Relaxed structures: LaIr5

In LaIr5, every Ir atom was replaced by Co or Cu. Each began in the structure of LaIr5, and the atoms and the lattice relaxed within its symmetry.

LaCu5 (P6/mmm), held on the lattice of LaIr5, relaxed in PBEsol (VASP):
{"group": "P6/mmm", "cell": {"a": 5.317, "c": 4.292}, "sites": [["Cu", "2c", "1/3", "2/3", 0], ["Cu", "3g", 0, 0.5, 0.5], ["La", "1a", 0, 0, 0]]}
